Relaxed structures: LaGaSe3

The crystal structure of LaGaSe3 was changed from R-3c to Pm-3m, R3c or Imma. The composition was held, and the atoms and the lattice relaxed within each structure's symmetry.

LaGaSe3 (R-3c), unstable to distortion according to a learned potential, relaxed in PBE (VASP):
{"group": "R-3c", "cell": {"a": 7.364, "c": 15.992}, "sites": [["Ga", "6b", 0, 0, 0], ["La", "6a", 0, 0, 0.25], ["Se", "18e", 0, 0.4046, 0.75]]}

LaGaSe3 (R3c), relaxed in PBE (VASP):
{"group": "R3c", "cell": {"a": 7.131, "c": 22.151}, "sites": [["Ga", "6a", 0, 0, 0.0452], ["La", "6a", 0, 0, 0.2946], ["Se", "18b", 0.0017, 0.3398, 0.2128]]}
